PbGe4C5 (R3m)

PbGe4C5 was built from PbSi4C5 (R3m; itself made from SiC by substitution) by replacing Si by Ge.

The geometry is from PBEsol (420 eV cutoff) under symmetry constraints. Single-point runs followed with the hybrid HSE06. Values from the machine-learned potential PET-OMat-S follow a separate relaxation.

Computing times, on virtual CPUs of a shared Intel Xeon (Granite Rapids) server
Method | k-points | One run
PBEsol | 12×12×12 | 5.3 min on 2 CPUs
r2SCAN+rVV10 | 12×12×12 | 3.6 min on 2 CPUs
HSE06 | 7×7×7 | 4 min on 6 CPUs
PET-OMat-S | n/a | under 1 s on 1 CPU
One run is the wall time to compute the 10-atom cell from scratch, at fixed geometry with those k-points, plus any analysis of its bands, orbitals and charges, which differs between methods.

The HSE06 k-mesh misses a band edge, which was reached by a step of 0.20 eV along the PBEsol bands. Spin-orbit coupling is left out of the properties listed below, though the crystal holds Pb. The formation energy's elemental references include diamond-cubic C.

data_PbGe4C5
_symmetry_space_group_name_H-M 'R3m'
_symmetry_Int_Tables_number 160
_cell_length_a 3.321
_cell_length_b 3.321
_cell_length_c 41
_cell_angle_alpha 90
_cell_angle_beta 90
_cell_angle_gamma 120
loop_
_atom_site_label
_atom_site_fract_x
_atom_site_fract_y
_atom_site_fract_z
C1 0 0 0.0029
C2 0 0 0.4001
C3 0 0 0.7973
C4 0 0 0.194
C5 0 0 0.6068
Ge1 0 0 0.0511
Ge2 0 0 0.4483
Ge3 0 0 0.8456
Ge4 0 0 0.6539
Pb1 0 0 0.2498

At 0 K, PET-OMat-S finds no imaginary vibration at the zone centre. In PBEsol it is unstable against its elements.

Property | Method and value
Band gap (eV) | PBEsol gives 0.67, HSE06 gives 1.44
Formation energy (eV/atom) | PBEsol gives 0.680, PET-OMat-S gives 0.681
Volume per atom (Å³) | PBEsol gives 13.05, PET-OMat-S gives 13.45
Bulk modulus (GPa) | PET-OMat-S gives 139
Harmonic-mean electron mass (m_e) | PBEsol gives 0.348

In PBEsol the gap is indirect; the valence edge is mainly C p; the conduction edge is mainly Ge p and C s. The tight-binding model GFN1-xTB disagrees on the band gap, giving 1.80 eV.